Relaxed structures: Co2Ag2Cu

In Co2Ag2Cu, every Ag atom was replaced by Al, Ni or In. Each began in the structure of Co2Ag2Cu, and the atoms and the lattice relaxed within its symmetry.

Co2Al2Cu (R3m), spin-polarized, relaxed in PBEsol (VASP):
{"group": "R3m", "cell": {"a": 2.647, "c": 29.558}, "sites": [["Al", "3a", 0, 0, 0.5968], ["Al", "3a", 0, 0, 0.8009], ["Co", "3a", 0, 0, 0.1992], ["Co", "3a", 0, 0, 0.4019], ["Cu", "3a", 0, 0, 0.0011]]}

Co2Al2Cu (R3m), spin-polarized, relaxed in r2SCAN (VASP) (doubtful):
{"group": "R3m", "cell": {"a": 2.658, "c": 30.241}, "sites": [["Al", "3a", 0, 0, 0.2001], ["Al", "3a", 0, 0, 0.4012], ["Co", "3a", 0, 0, 0.5988], ["Co", "3a", 0, 0, 0.8007], ["Cu", "3a", 0, 0, 0.9991]]}

Co2Ni2Cu (R3m), spin-polarized, relaxed in PBEsol (VASP):
{"group": "R3m", "cell": {"a": 2.453, "c": 30.369}, "sites": [["Co", "3a", 0, 0, 0.1998], ["Co", "3a", 0, 0, 0.4016], ["Cu", "3a", 0, 0, 0.9998], ["Ni", "3a", 0, 0, 0.5983], ["Ni", "3a", 0, 0, 0.8004]]}

Co2Ni2Cu (R3m), spin-polarized, relaxed in r2SCAN (VASP):
{"group": "R3m", "cell": {"a": 2.465, "c": 30.8}, "sites": [["Co", "3a", 0, 0, 0.5986], ["Co", "3a", 0, 0, 0.8001], ["Cu", "3a", 0, 0, 0.0005], ["Ni", "3a", 0, 0, 0.1992], ["Ni", "3a", 0, 0, 0.4016]]}

Co2In2Cu (R3m), held on the lattice of Co2Ag2Cu, spin-polarized, relaxed in PBEsol (VASP):
{"group": "R3m", "cell": {"a": 2.65, "c": 32.732}, "sites": [["Co", "3a", 0, 0, 0.1988], ["Co", "3a", 0, 0, 0.3977], ["Cu", "3a", 0, 0, 0.005], ["In", "3a", 0, 0, 0.5995], ["In", "3a", 0, 0, 0.7989]]}
